Relaxed structures: InGaNAs

In strained InGaNAs, one N atom in 9 was replaced by O or Ge. All runs used one cell of 36 atoms, in which the atoms and the lattice normal to the strained plane relaxed.

InGaNAs (P3m1), under +2.4% of biaxial strain in the (0001) plane (on the ordered crystal's own axes), relaxed in PBEsol (VASP):
{"group": "P3m1", "cell": {"a": 3.692, "c": 6.489}, "sites": [["As", "1c", "2/3", "1/3", 0.8434], ["Ga", "1c", "2/3", "1/3", 0.4584], ["In", "1b", "1/3", "2/3", 0.0567], ["N", "1b", "1/3", "2/3", 0.3894]]}

O substituting for N in InGaNAs (P3m1), under +2.4% of biaxial strain in the (0001) plane (on the ordered crystal's own axes), 1 in 9, relaxed in PBEsol (VASP):
{"group": "R3m", "cell": {"a": 11.077, "c": 19.47}, "sites": [["As", "9b", 0.2133, 0.1067, 0.837], ["As", "9b", 0.2201, 0.4401, 0.8378], ["As", "9b", 0.2217, 0.4435, 0.1681], ["Ga", "9b", 0.2107, 0.4214, 0.71], ["Ga", "9b", 0.2173, 0.1086, 0.7081], ["Ga", "9b", 0.218, 0.109, 0.3734], ["In", "3a", 0, 0, 0.2379], ["In", "3a", 0, 0, 0.5723], ["In", "3a", 0, 0, 0.9167], ["In", "18c", 0.0011, 0.3375, 0.2409], ["N", "3a", 0, 0, 0.3491], ["N", "3a", 0, 0, 0.6839], ["N", "18c", 0.0114, 0.3439, 0.3517], ["O", "3a", 0, 0, 0.0252]]}

Ge substituting for N in InGaNAs (P3m1), under +2.4% of biaxial strain in the (0001) plane (on the ordered crystal's own axes), 1 in 9, relaxed in PBEsol (VASP):
{"group": "R3m", "cell": {"a": 11.077, "c": 19.785}, "sites": [["As", "9b", 0.2163, 0.4325, 0.8408], ["As", "9b", 0.2194, 0.4388, 0.4987], ["As", "9b", 0.2198, 0.4396, 0.169], ["Ga", "9b", 0.2029, 0.4058, 0.7122], ["Ga", "9b", 0.2121, 0.1061, 0.7067], ["Ga", "9b", 0.2139, 0.1069, 0.3742], ["Ge", "3a", 0, 0, 0.028], ["In", "3a", 0, 0, 0.2361], ["In", "3a", 0, 0, 0.5711], ["In", "3a", 0, 0, 0.8985], ["In", "18c", 0.0054, 0.3333, 0.5774], ["N", "3a", 0, 0, 0.3474], ["N", "3a", 0, 0, 0.683], ["N", "18c", 0.0222, 0.355, 0.3518]]}
